Crystal record: SbSi2TaO8 (I-4m2)

This crystal was modelled from BiSi2TaO8 (I-4m2; itself made from HfSiO4 by substitution) by replacing Bi by Sb.

Structure relaxed by PBE in the program VASP. Also run on that structure: the hybrid HSE06@PBE (GPAW). Relaxed separately: the machine-learned potential MACE-MPA-0.

Computing times, on virtual CPUs of a shared server
Method | k-points | One run
PBE (VASP) | 6×6×6 | not given
HSE06@PBE (GPAW) | 3×3×3 | 2 min on 4 CPUs
MACE-MPA-0 | n/a | under 1 s on 1 CPU
One run is the wall time to compute the 12-atom cell from scratch, at fixed geometry with those k-points, plus any analysis of its bands, orbitals and charges, which differs between methods.

The HSE06@PBE k-mesh misses a band edge, which was reached by a step of 0.59 eV along the PBE bands.

The crystal is tetragonal (I-4m2). Its primitive cell in POSCAR format:
SbSi2TaO8
1.0
-3.3884 3.3884 3.0042
3.3884 -3.3884 3.0042
3.3884 3.3884 -3.0042
O Si Ta Sb
8 2 1 1
Direct
0.1391 0.3356 0.8034
0.0566 0.7278 0.6712
0.0566 0.3855 0.3288
0.5322 0.3356 0.1966
0.6644 0.4678 0.8034
0.6145 0.9434 0.6712
0.2722 0.9434 0.3288
0.6644 0.8609 0.1966
0.25 0.75 0.5
0.5 0.5 0
0.75 0.25 0.5
0 0 0

At 0 K, MACE-MPA-0 finds no imaginary vibration at the zone centre.

Property | Method and value
Band gap (eV) | PBE gives 1.04, HSE06@PBE gives 2.30
Formation energy (eV/atom) | PBE gives −2.341, MACE-MPA-0 gives −2.511
Volume per atom (Å³) | PBE gives 11.50, MACE-MPA-0 gives 11.63
Bulk modulus (GPa) | MACE-MPA-0 gives 195
Harmonic-mean electron mass (m_e) | PBE gives 1.098
Harmonic-mean hole mass (m_e) | PBE gives 0.54

In PBE the gap is direct; the valence edge is mainly O p and Sb s; the conduction edge is mainly Ta d.